Relaxed structures: V2CrCo

In V2CrCo, a fraction x of the V atoms was replaced by Nb. Every composition used one cell of 8 atoms with 4 of these sites, and the atoms and the lattice relaxed.

V2CrCo (P4/mmm), spin-polarized, relaxed in BEEF-vdW (VASP):
{"group": "P4/mmm", "cell": {"a": 2.915, "c": 5.749}, "sites": [["Co", "1d", 0.5, 0.5, 0.5], ["Cr", "1c", 0.5, 0.5, 0], ["V", "2g", 0, 0, 0.2441]]}

V2CrCo (P4/mmm), spin-polarized, relaxed in r2SCAN+rVV10 (our DFT code) (doubtful):
{"group": "P4/mmm", "cell": {"a": 2.899, "c": 5.7}, "sites": [["Co", "1d", 0.5, 0.5, 0.5], ["Cr", "1c", 0.5, 0.5, 0], ["V", "2g", 0, 0, 0.2465]]}

NbV3Cr2Co2 (I4mm), spin-polarized, relaxed in PBEsol (our DFT code):
{"group": "I4mm", "cell": {"a": 4.133, "c": 11.547}, "sites": [["Co", "4b", 0, 0.5, 0.2539], ["Cr", "4b", 0, 0.5, 0.4954], ["Nb", "2a", 0, 0, 0.1259], ["V", "2a", 0, 0, 0.3805], ["V", "2a", 0, 0, 0.6194], ["V", "2a", 0, 0, 0.8756]]}

NbV3Cr2Co2 (I4mm), spin-polarized, relaxed in BEEF-vdW (VASP):
{"group": "I4mm", "cell": {"a": 4.192, "c": 11.723}, "sites": [["Co", "4b", 0, 0.5, 0.2539], ["Cr", "4b", 0, 0.5, 0.4955], ["Nb", "2a", 0, 0, 0.1254], ["V", "2a", 0, 0, 0.3805], ["V", "2a", 0, 0, 0.6192], ["V", "2a", 0, 0, 0.8759]]}

NbV3Cr2Co2 (I4mm), spin-polarized, relaxed in r2SCAN+rVV10 (our DFT code) (doubtful):
{"group": "I4mm", "cell": {"a": 4.182, "c": 11.654}, "sites": [["Co", "4b", 0, 0.5, 0.2538], ["Cr", "4b", 0, 0.5, 0.4953], ["Nb", "2a", 0, 0, 0.1269], ["V", "2a", 0, 0, 0.3788], ["V", "2a", 0, 0, 0.6221], ["V", "2a", 0, 0, 0.8739]]}

NbVCrCo (I4/mmm), spin-polarized, relaxed in PBEsol (our DFT code):
{"group": "I4/mmm", "cell": {"a": 4.205, "c": 11.714}, "sites": [["Co", "4c", 0, 0.5, 0], ["Cr", "4d", 0, 0.5, 0.25], ["Nb", "4e", 0, 0, 0.1269], ["V", "4e", 0, 0, 0.3721]]}

NbVCrCo (I4/mmm), spin-polarized, relaxed in BEEF-vdW (VASP):
{"group": "I4/mmm", "cell": {"a": 4.262, "c": 11.908}, "sites": [["Co", "4c", 0, 0.5, 0], ["Cr", "4d", 0, 0.5, 0.25], ["Nb", "4e", 0, 0, 0.1272], ["V", "4e", 0, 0, 0.3716]]}

NbVCrCo (I4/mmm), spin-polarized, relaxed in r2SCAN+rVV10 (our DFT code) (doubtful):
{"group": "I4/mmm", "cell": {"a": 4.258, "c": 11.867}, "sites": [["Co", "4c", 0, 0.5, 0], ["Cr", "4d", 0, 0.5, 0.25], ["Nb", "4e", 0, 0, 0.1257], ["V", "4e", 0, 0, 0.3746]]}

Nb3VCr2Co2 (I4mm), relaxed in PBEsol (our DFT code):
{"group": "I4mm", "cell": {"a": 4.274, "c": 11.81}, "sites": [["Co", "4b", 0, 0.5, 0.2527], ["Cr", "4b", 0, 0.5, 0.4958], ["Nb", "2a", 0, 0, 0.1213], ["Nb", "2a", 0, 0, 0.3736], ["Nb", "2a", 0, 0, 0.6278], ["V", "2a", 0, 0, 0.8802]]}

Nb3VCr2Co2 (I4mm), relaxed in BEEF-vdW (VASP):
{"group": "I4mm", "cell": {"a": 4.326, "c": 11.985}, "sites": [["Co", "4b", 0, 0.5, 0.2527], ["Cr", "4b", 0, 0.5, 0.496], ["Nb", "2a", 0, 0, 0.121], ["Nb", "2a", 0, 0, 0.3739], ["Nb", "2a", 0, 0, 0.6273], ["V", "2a", 0, 0, 0.8806]]}

Nb3VCr2Co2 (I4mm), relaxed in r2SCAN+rVV10 (our DFT code) (doubtful: a missing or small moment may come from starting with too little spin, or none):
{"group": "I4mm", "cell": {"a": 4.289, "c": 11.87}, "sites": [["Co", "4b", 0, 0.5, 0.2526], ["Cr", "4b", 0, 0.5, 0.496], ["Nb", "2a", 0, 0, 0.1212], ["Nb", "2a", 0, 0, 0.3735], ["Nb", "2a", 0, 0, 0.6278], ["V", "2a", 0, 0, 0.8805]]}

Nb2CrCo (P4/mmm), relaxed in r2SCAN (our DFT code) (doubtful: a missing or small moment may come from starting with too little spin, or none):
{"group": "P4/mmm", "cell": {"a": 3.087, "c": 6.022}, "sites": [["Co", "1d", 0.5, 0.5, 0.5], ["Cr", "1c", 0.5, 0.5, 0], ["Nb", "2g", 0, 0, 0.2485]]}

Nb2CrCo (P4/mmm), relaxed in PBEsol (our DFT code):
{"group": "P4/mmm", "cell": {"a": 3.067, "c": 5.974}, "sites": [["Co", "1d", 0.5, 0.5, 0.5], ["Cr", "1c", 0.5, 0.5, 0], ["Nb", "2g", 0, 0, 0.2488]]}

Nb2CrCo (P4/mmm), relaxed in BEEF-vdW (VASP):
{"group": "P4/mmm", "cell": {"a": 3.104, "c": 6.063}, "sites": [["Co", "1d", 0.5, 0.5, 0.5], ["Cr", "1c", 0.5, 0.5, 0], ["Nb", "2g", 0, 0, 0.248]]}

Nb2CrCo (P4/mmm), relaxed in r2SCAN+rVV10 (our DFT code) (doubtful: a missing or small moment may come from starting with too little spin, or none):
{"group": "P4/mmm", "cell": {"a": 3.08, "c": 6.005}, "sites": [["Co", "1d", 0.5, 0.5, 0.5], ["Cr", "1c", 0.5, 0.5, 0], ["Nb", "2g", 0, 0, 0.2487]]}

Nb2CrCo (P4/mmm), relaxed in HISS (our DFT code):
{"group": "P4/mmm", "cell": {"a": 3.068, "c": 6.031}, "sites": [["Co", "1d", 0.5, 0.5, 0.5], ["Cr", "1c", 0.5, 0.5, 0], ["Nb", "2g", 0, 0, 0.246]]}
